Relaxed structures: ZrTi3O8

In ZrTi3O8, every Ti atom was replaced by Si, Ge, Nb or Hf. Each began in the structure of ZrTi3O8, and the atoms and the lattice relaxed within its symmetry.

ZrSi3O8 (Cm), relaxed in PBE (VASP) (doubtful: the result may have an error that comes from the set-up or the analysis):
{"group": "Cm", "cell": {"a": 11.626, "b": 3.62, "c": 6.298, "beta": 105.32}, "sites": [["O", "2a", 0.0806, 0, 0.3939], ["O", "2a", 0.1283, 0, 0.0081], ["O", "2a", 0.1411, 0.5, 0.711], ["O", "2a", 0.2303, 0.5, 0.3655], ["O", "2a", 0.2663, 0, 0.6774], ["O", "2a", 0.3381, 0, 0.285], ["O", "2a", 0.3637, 0.5, 0.9589], ["O", "2a", 0.4477, 0.5, 0.6365], ["Si", "2a", 0.1065, 0, 0.7283], ["Si", "2a", 0.1915, 0, 0.2734], ["Si", "2a", 0.3004, 0.5, 0.6924], ["Zr", "2a", 0.4055, 0.5, 0.2695]]}

ZrGe3O8 (Cm), relaxed in PBE (VASP) (doubtful: the result may have an error that comes from the set-up or the analysis):
{"group": "Cm", "cell": {"a": 12.206, "b": 3.792, "c": 6.579, "beta": 105.86}, "sites": [["Ge", "2a", 0.1956, 0, 0.3022], ["Ge", "2a", 0.3082, 0.5, 0.7199], ["Ge", "2a", 0.3935, 0.5, 0.2729], ["O", "2a", 0.0544, 0, 0.3749], ["O", "2a", 0.1311, 0, 0.0279], ["O", "2a", 0.1568, 0.5, 0.719], ["O", "2a", 0.2345, 0.5, 0.3335], ["O", "2a", 0.2653, 0, 0.6363], ["O", "2a", 0.3555, 0, 0.2871], ["O", "2a", 0.3806, 0.5, 0.9913], ["O", "2a", 0.4269, 0.5, 0.6076], ["Zr", "2a", 0.0975, 0, 0.7274]]}

ZrHf3O8 (Cm), relaxed in PBE (VASP) (doubtful: the result may have an error that comes from the set-up or the analysis):
{"group": "Cm", "cell": {"a": 13.222, "b": 3.985, "c": 7.037, "beta": 107.15}, "sites": [["Hf", "2a", 0.1938, 0, 0.2909], ["Hf", "2a", 0.3067, 0.5, 0.712], ["Hf", "2a", 0.3988, 0.5, 0.2879], ["O", "2a", 0.0583, 0, 0.3745], ["O", "2a", 0.13, 0, 0.0064], ["O", "2a", 0.1451, 0.5, 0.7095], ["O", "2a", 0.2388, 0.5, 0.3526], ["O", "2a", 0.2623, 0, 0.6453], ["O", "2a", 0.3563, 0, 0.2908], ["O", "2a", 0.3694, 0.5, 0.9955], ["O", "2a", 0.4399, 0.5, 0.6207], ["Zr", "2a", 0.1005, 0, 0.7139]]}

ZrNb3O8 (Cm), held on the lattice of ZrTi3O8, relaxed in PBE (VASP) (doubtful: the result may have an error that comes from the set-up or the analysis):
{"group": "Cm", "cell": {"a": 12.59, "b": 3.828, "c": 6.737, "beta": 107.05}, "sites": [["Nb", "2a", 0.1979, 0, 0.2596], ["Nb", "2a", 0.3075, 0.5, 0.7445], ["Nb", "2a", 0.378, 0.5, 0.2821], ["O", "2a", 0.0603, 0, 0.3681], ["O", "2a", 0.1127, 0, 0.9978], ["O", "2a", 0.1443, 0.5, 0.735], ["O", "2a", 0.2296, 0.5, 0.3781], ["O", "2a", 0.272, 0, 0.6742], ["O", "2a", 0.3732, 0, 0.2768], ["O", "2a", 0.4052, 0.5, 0.9997], ["O", "2a", 0.4265, 0.5, 0.6041], ["Zr", "2a", 0.0926, 0, 0.68]]}
